Relaxed structures: Si3C2Ge

In Si3C2Ge, one Ge atom in 4 was replaced by P, As or Bi. All runs used one cell of 24 atoms, in which the atoms and the lattice relaxed.

P substituting for Ge in Si3C2Ge (P21), 1 in 4, relaxed in r2SCAN:
24
Lattice="-6.5306 -0.0062 -0.0003 3.2655 0.0057 5.5012 -1.6242 8.7248 0.0041" pbc="T T T"
Si -4.89 4.58 0.143
Si -1.632 4.582 0.142
Si -6.529 8.054 0.159
Si -3.254 8.052 0.159
P -0.003 1.944 2.047
Ge -3.265 1.998 2.025
C -6.536 7.742 2.033
C -3.245 7.732 2.032
C -4.896 4.874 2.096
C -1.622 4.87 2.097
Si -4.897 6.787 2.477
Si -1.618 6.775 2.483
Si -4.896 0.693 2.905
Si -1.636 0.687 2.902
Si -3.259 4.127 2.916
Si 0.008 4.118 2.879
C -1.629 1.023 4.781
C 1.631 1.024 4.785
C 0.005 3.823 4.815
Ge -4.889 6.738 4.776
Ge -1.628 6.744 4.784
C -3.26 3.817 4.88
Si 0.002 1.961 5.237
Si -3.264 1.946 5.257

P substituting for Ge in Si3C2Ge (P21), 1 in 4, relaxed in PBEsol:
24
Lattice="-6.4663 -0.0028 -0.0002 3.2333 0.0023 5.491 -1.6126 8.7521 0.0014" pbc="T T T"
Si -4.842 4.573 0.155
Si -1.622 4.572 0.154
Si -6.472 8.109 0.166
Si -3.225 8.106 0.167
Ge -3.23 2.028 2.017
P 0.003 1.957 2.043
C -6.473 7.767 2.027
C -3.218 7.758 2.028
C -4.85 4.89 2.092
C -1.612 4.885 2.092
Si -4.852 6.802 2.45
Si -1.606 6.789 2.458
Si -4.841 0.687 2.9
Si -1.619 0.684 2.897
Si 0.003 4.139 2.879
Si -3.231 4.161 2.925
C -1.615 1.029 4.768
C 1.615 1.028 4.772
C 0.002 3.831 4.804
Ge -4.847 6.732 4.758
Ge -1.617 6.739 4.768
C -3.231 3.826 4.873
Si -3.233 1.955 5.242
Si 0 1.968 5.215

As substituting for Ge in Si3C2Ge (P21), 1 in 4, relaxed in r2SCAN:
24
Lattice="-6.557 -0.0021 0.0002 3.2783 0.0032 5.5229 -1.6364 8.7543 0.0035" pbc="T T T"
Si -4.914 4.604 0.146
Si -1.639 4.605 0.145
Si -6.555 8.077 0.163
Si -3.278 8.075 0.163
Ge -3.278 2.004 2.031
C -3.269 7.748 2.04
C -6.562 7.754 2.039
As 0 1.964 2.05
C -4.917 4.902 2.106
C -1.636 4.899 2.106
Si -4.92 6.807 2.496
Si -1.632 6.8 2.493
Si -4.871 0.662 2.93
Si -1.685 0.66 2.927
Si -3.276 4.147 2.919
Si 0.003 4.193 2.918
C -1.638 1.016 4.799
C 1.638 1.017 4.801
C 0.002 3.841 4.85
Ge -4.917 6.768 4.8
Ge -1.638 6.767 4.799
C -3.277 3.836 4.885
Si -3.279 1.954 5.223
Si 0 1.961 5.253

As substituting for Ge in Si3C2Ge (P21), 1 in 4, relaxed in PBEsol:
24
Lattice="-6.4863 -0.0007 0.0005 3.2427 0.0015 5.5132 -1.6206 8.7887 0.0019" pbc="T T T"
Si -4.862 4.597 0.16
Si -1.625 4.599 0.159
Si -6.484 8.14 0.172
Si -3.248 8.134 0.168
Ge -3.24 2.036 2.024
As 0.003 1.984 2.049
C -6.491 7.785 2.035
C -3.236 7.779 2.031
C -4.863 4.922 2.102
C -1.622 4.918 2.101
Si -4.867 6.826 2.471
Si -1.618 6.819 2.467
Si -4.81 0.655 2.926
Si -1.672 0.652 2.922
Si -3.242 4.184 2.929
Si 0.001 4.229 2.925
C -1.621 1.023 4.788
C 1.618 1.021 4.79
C 0 3.852 4.843
Ge -4.864 6.768 4.784
Ge -1.627 6.763 4.78
C -3.243 3.848 4.88
Si -3.245 1.965 5.207
Si -0.001 1.971 5.232

Bi substituting for Ge in Si3C2Ge (P21), 1 in 4, relaxed in r2SCAN:
24
Lattice="-6.2794 0.0008 0.0021 3.1379 -0.0036 5.6493 -1.5709 9.0922 -0.0045" pbc="T T T"
Si -4.705 4.849 0.091
Si -1.571 4.781 0.141
Si -6.619 8.56 0.287
Si -2.805 8.575 0.292
Ge -3.134 2.179 1.998
Bi -0.002 1.981 2.136
C -4.71 5.094 2.077
C -1.571 5.154 2.144
C -6.293 7.978 2.067
C -3.133 7.982 2.069
Si -4.71 6.969 2.427
Si -1.574 7.038 2.619
Si -3.142 4.349 2.93
Si 0.003 4.429 2.991
Si -4.289 0.367 3.187
Si -1.995 0.369 3.185
Ge -4.731 6.871 4.76
C -1.587 1.073 4.898
C 1.583 1.084 4.894
C -3.138 4.039 4.907
C -0.003 3.996 4.959
Ge -1.561 7.152 4.993
Si -3.135 2.152 5.242
Si -0.006 2.05 5.298

Bi substituting for Ge in Si3C2Ge (P21), 1 in 4, relaxed in PBEsol:
24
Lattice="-6.2441 0.0016 0.0027 3.1197 -0.0034 5.6247 -1.5632 9.1073 -0.0035" pbc="T T T"
Si -4.679 4.845 0.101
Si -1.562 4.772 0.162
Si -6.581 8.59 0.281
Si -2.793 8.612 0.292
Ge -3.116 2.194 2.001
C -6.261 7.986 2.049
Bi -0.002 1.998 2.127
C -4.684 5.094 2.065
C -1.562 5.159 2.131
C -3.113 7.99 2.054
Si -4.684 6.97 2.388
Si -1.565 7.034 2.601
Si -3.125 4.377 2.934
Si 0.004 4.468 3.003
Si -4.274 0.342 3.183
Si -1.976 0.345 3.18
Ge -4.715 6.87 4.732
C -1.572 1.079 4.878
C 1.567 1.092 4.873
C -0.003 4.002 4.941
C -3.122 4.054 4.887
Ge -1.551 7.157 4.975
Si -3.118 2.167 5.193
Si -0.007 2.069 5.27
